Monoclinic Pd4AgAu2 from first principles

Pd4AgAu2 was derived from Pd4Au3 (Immm) by replacing 33.3% of the Au by Ag in an ordered pattern.

How was it computed?
Structure relaxed by r2SCAN in the program VASP. Relaxed separately: PBEsol (VASP) and the machine-learned potential PET-OMAD-S.

Computing times, on virtual CPUs of a shared Intel Xeon server
Method | k-points | One run
r2SCAN (VASP) | 6×6×6 | 3.1 min on 8 CPUs
PBEsol (VASP) | 6×6×6 | 3.6 min on 4 CPUs
PET-OMAD-S | n/a | under 1 s on 1 CPU
One run is the wall time to compute the 14-atom cell from scratch, at fixed geometry with those k-points, plus any analysis of its bands, orbitals and charges, which differs between methods.

The density of states is a broadened average over interpolated bands, and can be 20% or more from the value at the Fermi level itself.

Where are the atoms?
data_Pd4AgAu2
_symmetry_space_group_name_H-M 'C2/c'
_symmetry_Int_Tables_number 15
_cell_length_a 4.893
_cell_length_b 19.901
_cell_length_c 4.892
_cell_angle_alpha 90
_cell_angle_beta 109.86
_cell_angle_gamma 90
loop_
_atom_site_label
_atom_site_fract_x
_atom_site_fract_y
_atom_site_fract_z
Pd1 0 0.0352 0.25
Pd2 0 0.4655 0.25
Pd3 0 0.1782 0.25
Pd4 0 0.322 0.25
Au1 0 0.7494 0.25
Ag1 0 0.1061 0.75
Au2 0 0.6053 0.25

What does the calculation predict?
Property | r2SCAN | PBEsol | PET-OMAD-S
Formation energy (eV/atom) | −0.083 | −0.061 | −0.060
Volume per atom (Å³) | 16.00 | 15.48 | 15.47
Bulk modulus (GPa) | n/a | n/a | 169
Density of states within 0.4 eV of E_F (states/eV per atom) | 0.99 | 1.07 | n/a

It has no band gap in r2SCAN, and the states at the Fermi level are mainly Pd d.

What is known of its stability?
At 0 K, PET-OMAD-S finds no imaginary vibration in a supercell of 56 atoms. Its r2SCAN energy of mixing from Pd4Au3 and Pd4Ag3 in the Immm structure is −8 meV/atom.